Relaxed structures: In3Te2

Hydrostatic pressure was applied to In3Te2. The atoms and the lattice relaxed at each pressure.

In3Te2 (R-3m), at 1 GPa, relaxed in r2SCAN (VASP):
{"group": "R-3m", "cell": {"a": 4.338, "c": 27.739}, "sites": [["In", "3a", 0, 0, 0], ["In", "6c", 0, 0, 0.2015], ["Te", "6c", 0, 0, 0.4029]]}

In3Te2 (R-3m), at 1 GPa, relaxed in PBEsol (VASP):
{"group": "R-3m", "cell": {"a": 4.283, "c": 27.359}, "sites": [["In", "3a", 0, 0, 0], ["In", "6c", 0, 0, 0.2009], ["Te", "6c", 0, 0, 0.4024]]}

In3Te2 (R-3m), at 2 GPa, relaxed in r2SCAN (VASP):
{"group": "R-3m", "cell": {"a": 4.303, "c": 27.517}, "sites": [["In", "3a", 0, 0, 0], ["In", "6c", 0, 0, 0.201], ["Te", "6c", 0, 0, 0.4026]]}

In3Te2 (R-3m), at 2 GPa, relaxed in PBEsol (VASP):
{"group": "R-3m", "cell": {"a": 4.249, "c": 27.183}, "sites": [["In", "3a", 0, 0, 0], ["In", "6c", 0, 0, 0.2006], ["Te", "6c", 0, 0, 0.4022]]}

In3Te2 (R-3m), at 3 GPa, relaxed in r2SCAN (VASP):
{"group": "R-3m", "cell": {"a": 4.272, "c": 27.334}, "sites": [["In", "3a", 0, 0, 0], ["In", "6c", 0, 0, 0.2007], ["Te", "6c", 0, 0, 0.4024]]}

In3Te2 (R-3m), at 3 GPa, relaxed in PBEsol (VASP):
{"group": "R-3m", "cell": {"a": 4.217, "c": 27.059}, "sites": [["In", "3a", 0, 0, 0], ["In", "6c", 0, 0, 0.2003], ["Te", "6c", 0, 0, 0.402]]}
